Relaxed structures: MgHf2In3

The amount of Hg in MgHf2In3 was varied, by putting it in place of one In atom (next to 4 Hf, 4 In and 4 Mg) in cells of 54, 24 and 12 atoms. In each cell the atoms and the lattice relaxed.

MgHf2In3 (P4/mmm), relaxed in PBEsol (VASP):
{"group": "P4/mmm", "cell": {"a": 3.107, "c": 13.154}, "sites": [["Hf", "2g", 0, 0, 0.3369], ["In", "1d", 0.5, 0.5, 0.5], ["In", "2h", 0.5, 0.5, 0.1702], ["Mg", "1a", 0, 0, 0]]}

MgHf2In3 (P4/mmm), relaxed in MS1 (VASP):
{"group": "P4/mmm", "cell": {"a": 3.116, "c": 13.225}, "sites": [["Hf", "2g", 0, 0, 0.3363], ["In", "1d", 0.5, 0.5, 0.5], ["In", "2h", 0.5, 0.5, 0.1694], ["Mg", "1a", 0, 0, 0]]}

MgHf2In3 (P4/mmm), relaxed in LDA (SIESTA):
{"group": "P4/mmm", "cell": {"a": 3.074, "c": 13.022}, "sites": [["Hf", "2g", 0, 0, 0.3372], ["In", "1d", 0.5, 0.5, 0.5], ["In", "2h", 0.5, 0.5, 0.1704], ["Mg", "1a", 0, 0, 0]]}

Hg substituting for In (next to 4 Hf, 4 In and 4 Mg) in MgHf2In3 (P4/mmm), 3.7% Hg, relaxed in r2SCAN (VASP) (doubtful: differences from other cells or methods may come from unequal k-meshes, smearings or other settings):
{"group": "P4mm", "cell": {"a": 9.331, "c": 13.373}, "sites": [["Hf", "1b", 0.5, 0.5, 0.3376], ["Hf", "1b", 0.5, 0.5, 0.662], ["Hf", "4d", 0.1664, 0.1664, 0.3362], ["Hf", "4d", 0.1665, 0.1665, 0.6627], ["Hf", "4f", 0.1664, 0.5, 0.3371], ["Hf", "4f", 0.1665, 0.5, 0.6625], ["Hg", "1a", 0, 0, 0.1663], ["In", "1a", 0, 0, 0.4992], ["In", "1a", 0, 0, 0.8306], ["In", "4d", 0.3329, 0.3329, 0.4996], ["In", "4d", 0.3332, 0.3332, 0.8313], ["In", "4d", 0.3337, 0.3337, 0.169], ["In", "4e", 0, 0.3328, 0.4996], ["In", "4e", 0, 0.333, 0.8313], ["In", "4e", 0, 0.3332, 0.1686], ["Mg", "1b", 0.5, 0.5, 0.9998], ["Mg", "4d", 0.1651, 0.1651, 0.003], ["Mg", "4f", 0.1664, 0.5, 0.0001]]}

Hg substituting for In (next to 4 Hf, 4 In and 4 Mg) in MgHf2In3 (P4/mmm), 3.7% Hg, relaxed in PBEsol (VASP) (doubtful: differences from other cells or methods may come from unequal k-meshes, smearings or other settings):
{"group": "P4mm", "cell": {"a": 9.266, "c": 13.279}, "sites": [["Hf", "1b", 0.5, 0.5, 0.3384], ["Hf", "1b", 0.5, 0.5, 0.661], ["Hf", "4d", 0.1664, 0.1664, 0.3369], ["Hf", "4d", 0.1665, 0.1665, 0.6618], ["Hf", "4f", 0.1664, 0.5, 0.3377], ["Hf", "4f", 0.1665, 0.5, 0.6618], ["Hg", "1a", 0, 0, 0.1675], ["In", "1a", 0, 0, 0.4992], ["In", "1a", 0, 0, 0.8296], ["In", "4d", 0.3329, 0.3329, 0.4995], ["In", "4d", 0.3332, 0.3332, 0.8304], ["In", "4d", 0.3338, 0.3338, 0.1698], ["In", "4e", 0, 0.3329, 0.4995], ["In", "4e", 0, 0.333, 0.8307], ["In", "4e", 0, 0.333, 0.1695], ["Mg", "1b", 0.5, 0.5, 0.9999], ["Mg", "4d", 0.1651, 0.1651, 0.0031], ["Mg", "4f", 0.1664, 0.5, 0.0002]]}

Hg substituting for In (next to 4 Hf, 4 In and 4 Mg) in MgHf2In3 (P4/mmm), 8.33% Hg, relaxed in r2SCAN (VASP) (doubtful: differences from other cells or methods may come from unequal k-meshes, smearings or other settings):
{"group": "I4mm", "cell": {"a": 6.236, "c": 26.502}, "sites": [["Hf", "8c", 0.2497, 0.2497, 0.9176], ["Hf", "8c", 0.2499, 0.2499, 0.5818], ["Hg", "2a", 0, 0, 0.3337], ["In", "2a", 0, 0, 0.1658], ["In", "2a", 0, 0, 0.4995], ["In", "2a", 0, 0, 0.6659], ["In", "2a", 0, 0, 0.8344], ["In", "2a", 0, 0, 0.9996], ["In", "4b", 0, 0.5, 0.1658], ["In", "4b", 0, 0.5, 0.334], ["In", "4b", 0, 0.5, 0.4996], ["Mg", "8c", 0.2483, 0.2483, 0.2512]]}

Hg substituting for In (next to 4 Hf, 4 In and 4 Mg) in MgHf2In3 (P4/mmm), 8.33% Hg, relaxed in PBEsol (VASP) (doubtful: differences from other cells or methods may come from unequal k-meshes, smearings or other settings):
{"group": "I4mm", "cell": {"a": 6.191, "c": 26.4}, "sites": [["Hf", "8c", 0.2498, 0.2498, 0.9182], ["Hf", "8c", 0.25, 0.25, 0.5812], ["Hg", "2a", 0, 0, 0.3342], ["In", "2a", 0, 0, 0.1651], ["In", "2a", 0, 0, 0.4995], ["In", "2a", 0, 0, 0.6649], ["In", "2a", 0, 0, 0.8352], ["In", "2a", 0, 0, 0.9995], ["In", "4b", 0, 0.5, 0.1652], ["In", "4b", 0, 0.5, 0.3348], ["In", "4b", 0, 0.5, 0.4996], ["Mg", "8c", 0.2484, 0.2484, 0.2512]]}

Hg substituting for In (next to 4 Hf, 4 In and 4 Mg) in MgHf2In3 (P4/mmm), 16.7% Hg, relaxed in r2SCAN (VASP):
12
Lattice="-3.1247 3.1247 0 -3.1247 -3.1247 0 3.1247 0 13.114" pbc="T T T"
Mg -3.125 0 0.058
Mg 0 0 0.058
Hg -1.562 -1.562 2.174
In -1.562 1.562 2.188
Hf -3.125 0 4.366
Hf 0 0 4.366
In -1.562 -1.562 6.537
In -1.562 1.562 6.535
Hf -3.125 0 8.715
Hf 0 0 8.715
In -1.562 -1.562 10.927
In -1.562 1.562 10.927

Hg substituting for In (next to 4 Hf, 4 In and 4 Mg) in MgHf2In3 (P4/mmm), 16.7% Hg, relaxed in PBEsol (VASP):
12
Lattice="-3.1019 3.1019 0 -3.1019 -3.1019 0 3.1019 0 13.0335" pbc="T T T"
Mg -3.102 0 0.062
Mg 0 0 0.062
Hg -1.551 -1.551 2.173
In -1.551 1.551 2.187
Hf -3.102 0 4.35
Hf 0 0 4.35
In -1.551 -1.551 6.495
In -1.551 1.551 6.493
Hf -3.102 0 8.647
Hf 0 0 8.647
In -1.551 -1.551 10.852
In -1.551 1.551 10.85

Hg substituting for In (next to 4 Hf, 4 In and 4 Mg) in MgHf2In3 (P4/mmm), 16.7% Hg, relaxed in MS1 (VASP):
12
Lattice="-3.1104 3.1104 0 -3.1104 -3.1104 0 3.1104 0 13.081" pbc="T T T"
Mg -3.11 0 0.077
Mg 0 0 0.077
Hg -1.555 -1.555 2.168
In -1.555 1.555 2.199
Hf -3.11 0 4.353
Hf 0 0 4.353
In -1.555 -1.555 6.512
In -1.555 1.555 6.51
Hf -3.11 0 8.684
Hf 0 0 8.684
In -1.555 -1.555 10.897
In -1.555 1.555 10.892

Hg substituting for In (next to 4 Hf, 4 In and 4 Mg) in MgHf2In3 (P4/mmm), 16.7% Hg, relaxed in LDA (SIESTA):
12
Lattice="-3.0603 3.0603 0 -3.0603 -3.0603 0 3.0603 0 12.8895" pbc="T T T"
Mg -3.06 0 0.077
Mg 0 0 0.077
Hg -1.53 -1.53 2.154
In -1.53 1.53 2.153
Hf -3.06 0 4.289
Hf 0 0 4.289
In -1.53 -1.53 6.419
In -1.53 1.53 6.414
Hf -3.06 0 8.551
Hf 0 0 8.551
In -1.53 -1.53 10.74
In -1.53 1.53 10.735
